Nb2WCrC2 (P4mm)

The starting structure is that of NbCrN (P4/nmm), with N replaced by C and half of the Cr replaced by W in one ordered arrangement.

r2SCAN: meta-GGA DFT (our DFT code), gave the structure
HSE06: hybrid DFT (our DFT code), at the r2SCAN geometry
PBEsol: plane-wave DFT (our DFT code), relaxed for itself
PET-OMat-S: machine-learned potential, relaxed for itself

Computing times, on virtual CPUs of a shared AMD EPYC server
Method | k-points | One run
r2SCAN (our DFT code) | 11×11×5 | 51 s on 1 CPU
r2SCAN (VASP) | 11×11×5 | not given
PBEsol (our DFT code) | 11×11×5 | 28 s on 1 CPU
HLE17 (VASP) | 11×11×5 | not given
r2SCAN (our DFT code, second run) | 11×11×5 | 36 s on 1 CPU
HISS (our DFT code) | 10×10×5 | 87 s on 4 CPUs
HSE06 (our DFT code) | 10×10×5 | 75 s on 4 CPUs
PET-OMat-S | n/a | under 1 s on 1 CPU
One run is the wall time to compute the 6-atom cell from scratch, at fixed geometry with those k-points, plus any analysis of its bands, orbitals and charges, which differs between methods.

The properties listed below are for a state with no moment on Cr. The formation energy's elemental references include diamond-cubic C. HSE06 tends to make a metal's bands too wide and its moments too large, so a GGA is often nearer to measurement. The density of states is a broadened average over interpolated bands, and can be 20% or more from the value at the Fermi level itself.

data_Nb2WCrC2
_symmetry_space_group_name_H-M 'P4mm'
_symmetry_Int_Tables_number 99
_cell_length_a 3.158
_cell_length_b 3.158
_cell_length_c 7.392
_cell_angle_alpha 90
_cell_angle_beta 90
_cell_angle_gamma 90
loop_
_atom_site_label
_atom_site_fract_x
_atom_site_fract_y
_atom_site_fract_z
C1 0 0 0.8566
C2 0.5 0.5 0.1499
Cr1 0.5 0.5 0.4138
Nb1 0.5 0.5 0.8543
Nb2 0 0 0.1506
W1 0 0 0.5748

Property | r2SCAN | HSE06 | PBEsol | PET-OMat-S
Formation energy (eV/atom) | −0.411 | n/a | −0.419 | −0.338
Volume per atom (Å³) | 12.29 | n/a | 12.06 | 12.49
Bulk modulus (GPa) | n/a | n/a | 293 | 260
Density of states at E_F (states/eV per atom) | 0.52 | 0.45 | 0.53 | n/a
Shear modulus (GPa) | n/a | n/a | 164 | 145
Debye temperature from elasticity (K) | n/a | n/a | 579 | 547
Highest phonon at Γ (cm⁻¹) | n/a | n/a | 689 | 650

It has no band gap in r2SCAN, and the states at the Fermi level are mainly Nb d and Cr d. It has none in HISS or HSE06 either.

At 0 K, PBEsol finds no imaginary vibration at the zone centre.